Relaxed structures: CaSi2

In CaSi2, every Si atom was replaced by Ga or Ge. Each began in the structure of CaSi2, and the atoms and the lattice relaxed within its symmetry.

CaSi2 (R-3m), relaxed in PBEsol (VASP):
{"group": "R-3m", "cell": {"a": 3.811, "c": 15.682}, "sites": [["Ca", "3a", 0, 0, 0], ["Si", "6c", 0, 0, 0.1976]]}

CaSi2 (R-3m), relaxed in PBE (GPAW):
{"group": "R-3m", "cell": {"a": 3.848, "c": 15.864}, "sites": [["Ca", "3a", 0, 0, 0], ["Si", "6c", 0, 0, 0.1973]]}

CaGa2 (R-3m), unstable to distortion according to a learned potential, relaxed in PBEsol (VASP):
{"group": "R-3m", "cell": {"a": 3.732, "c": 17.739}, "sites": [["Ca", "3a", 0, 0, 0], ["Ga", "6c", 0, 0, 0.2092]]}

CaGa2 (R-3m), unstable to distortion according to a learned potential, relaxed in PBE (GPAW):
{"group": "R-3m", "cell": {"a": 3.807, "c": 18.04}, "sites": [["Ca", "3a", 0, 0, 0], ["Ga", "6c", 0, 0, 0.2096]]}

CaGa2 (R-3m), unstable to distortion according to a learned potential, relaxed in r2SCAN (GPAW):
{"group": "R-3m", "cell": {"a": 3.84, "c": 17.432}, "sites": [["Ca", "3a", 0, 0, 0], ["Ga", "6c", 0, 0, 0.2076]]}

CaGe2 (R-3m), relaxed in PBEsol (VASP):
{"group": "R-3m", "cell": {"a": 3.948, "c": 15.603}, "sites": [["Ca", "3a", 0, 0, 0], ["Ge", "6c", 0, 0, 0.2022]]}

CaGe2 (R-3m), relaxed in PBE (GPAW):
{"group": "R-3m", "cell": {"a": 4.016, "c": 15.821}, "sites": [["Ca", "3a", 0, 0, 0], ["Ge", "6c", 0, 0, 0.2021]]}

CaGa2 (R-3m), held on the lattice of CaSi2, relaxed in PBEsol (VASP):
{"group": "R-3m", "cell": {"a": 3.811, "c": 15.683}, "sites": [["Ca", "3a", 0, 0, 0], ["Ga", "6c", 0, 0, 0.2055]]}

CaGa2 (R-3m), held on the lattice of CaSi2, relaxed in PBE (GPAW):
{"group": "R-3m", "cell": {"a": 3.848, "c": 15.865}, "sites": [["Ca", "3a", 0, 0, 0], ["Ga", "6c", 0, 0, 0.2069]]}

CaGa2 (R-3m), held on the lattice of CaSi2, relaxed in r2SCAN (GPAW):
{"group": "R-3m", "cell": {"a": 3.841, "c": 15.843}, "sites": [["Ca", "3a", 0, 0, 0], ["Ga", "6c", 0, 0, 0.2047]]}
